Relaxed structures: Y4ZrN5

In Y4ZrN5, every Y atom was replaced by Sc or La. Each began in the structure of Y4ZrN5, and the atoms and the lattice relaxed within its symmetry.

Y4ZrN5 (I4/m), relaxed in PBEsol (our DFT code):
{"group": "I4/m", "cell": {"a": 7.559, "c": 4.782}, "sites": [["N", "2b", 0, 0, 0.5], ["N", "8h", 0.0956, 0.7129, 0], ["Y", "8h", 0.1001, 0.7007, 0.5], ["Zr", "2a", 0, 0, 0]]}

Y4ZrN5 (I4/m), relaxed in r2SCAN-L (VASP):
{"group": "I4/m", "cell": {"a": 7.609, "c": 4.815}, "sites": [["N", "2b", 0, 0, 0.5], ["N", "8h", 0.0957, 0.7123, 0], ["Y", "8h", 0.1001, 0.7007, 0.5], ["Zr", "2a", 0, 0, 0]]}

Y4ZrN5 (I4/m), relaxed in r2SCAN+SOC (our DFT code):
{"group": "I4/m", "cell": {"a": 7.619, "c": 4.822}, "sites": [["N", "2b", 0, 0, 0.5], ["N", "8h", 0.0954, 0.7131, 0], ["Y", "8h", 0.1003, 0.7008, 0.5], ["Zr", "2a", 0, 0, 0]]}

Y4ZrN5 (I4/m), relaxed in HSE06 (our DFT code):
{"group": "I4/m", "cell": {"a": 7.592, "c": 4.804}, "sites": [["N", "2b", 0, 0, 0.5], ["N", "8h", 0.0952, 0.7137, 0], ["Y", "8h", 0.1003, 0.7008, 0.5], ["Zr", "2a", 0, 0, 0]]}

Sc4ZrN5 (I4/m), relaxed in PBEsol (our DFT code):
{"group": "I4/m", "cell": {"a": 7.086, "c": 4.479}, "sites": [["N", "2b", 0, 0, 0.5], ["N", "8h", 0.0994, 0.7012, 0], ["Sc", "8h", 0.0994, 0.6984, 0.5], ["Zr", "2a", 0, 0, 0]]}

Sc4ZrN5 (I4/m), relaxed in r2SCAN+SOC (our DFT code):
{"group": "I4/m", "cell": {"a": 7.137, "c": 4.51}, "sites": [["N", "2b", 0, 0, 0.5], ["N", "8h", 0.0992, 0.7015, 0], ["Sc", "8h", 0.0993, 0.6983, 0.5], ["Zr", "2a", 0, 0, 0]]}

Sc4ZrN5 (I4/m), relaxed in HSE06 (our DFT code):
{"group": "I4/m", "cell": {"a": 7.117, "c": 4.496}, "sites": [["N", "2b", 0, 0, 0.5], ["N", "8h", 0.0992, 0.7017, 0], ["Sc", "8h", 0.0993, 0.6984, 0.5], ["Zr", "2a", 0, 0, 0]]}

La4ZrN5 (I4/m), unstable to distortion according to a learned potential, relaxed in PBEsol (our DFT code):
{"group": "I4/m", "cell": {"a": 8.058, "c": 5.085}, "sites": [["La", "8h", 0.1041, 0.7024, 0.5], ["N", "2b", 0, 0, 0.5], ["N", "8h", 0.0914, 0.7341, 0], ["Zr", "2a", 0, 0, 0]]}

La4ZrN5 (I4/m), unstable to distortion according to a learned potential, relaxed in r2SCAN-L (VASP):
{"group": "I4/m", "cell": {"a": 8.113, "c": 5.14}, "sites": [["La", "8h", 0.1048, 0.702, 0.5], ["N", "2b", 0, 0, 0.5], ["N", "8h", 0.0907, 0.7328, 0], ["Zr", "2a", 0, 0, 0]]}

La4ZrN5 (I4/m), unstable to distortion according to a learned potential, relaxed in r2SCAN+SOC (our DFT code):
{"group": "I4/m", "cell": {"a": 8.127, "c": 5.144}, "sites": [["La", "8h", 0.1048, 0.7027, 0.5], ["N", "2b", 0, 0, 0.5], ["N", "8h", 0.0908, 0.7343, 0], ["Zr", "2a", 0, 0, 0]]}

La4ZrN5 (I4/m), unstable to distortion according to a learned potential, relaxed in HSE06 (our DFT code):
{"group": "I4/m", "cell": {"a": 8.092, "c": 5.135}, "sites": [["La", "8h", 0.105, 0.7028, 0.5], ["N", "2b", 0, 0, 0.5], ["N", "8h", 0.0909, 0.7341, 0], ["Zr", "2a", 0, 0, 0]]}

Sc4ZrN5 (I4/m), held on the lattice of Y4ZrN5, relaxed in r2SCAN (our DFT code):
{"group": "I4/m", "cell": {"a": 7.619, "c": 4.822}, "sites": [["N", "2b", 0, 0, 0.5], ["N", "8h", 0.0974, 0.7065, 0], ["Sc", "8h", 0.1019, 0.699, 0.5], ["Zr", "2a", 0, 0, 0]]}

Sc4ZrN5 (I4/m), held on the lattice of Y4ZrN5, relaxed in PBEsol (our DFT code):
{"group": "I4/m", "cell": {"a": 7.559, "c": 4.782}, "sites": [["N", "2b", 0, 0, 0.5], ["N", "8h", 0.0976, 0.706, 0], ["Sc", "8h", 0.1015, 0.699, 0.5], ["Zr", "2a", 0, 0, 0]]}

Sc4ZrN5 (I4/m), held on the lattice of Y4ZrN5, relaxed in r2SCAN+SOC (our DFT code):
{"group": "I4/m", "cell": {"a": 7.619, "c": 4.822}, "sites": [["N", "2b", 0, 0, 0.5], ["N", "8h", 0.0975, 0.7065, 0], ["Sc", "8h", 0.1019, 0.699, 0.5], ["Zr", "2a", 0, 0, 0]]}

Sc4ZrN5 (I4/m), held on the lattice of Y4ZrN5, relaxed in HSE06 (our DFT code):
{"group": "I4/m", "cell": {"a": 7.592, "c": 4.805}, "sites": [["N", "2b", 0, 0, 0.5], ["N", "8h", 0.0976, 0.7066, 0], ["Sc", "8h", 0.1019, 0.6992, 0.5], ["Zr", "2a", 0, 0, 0]]}
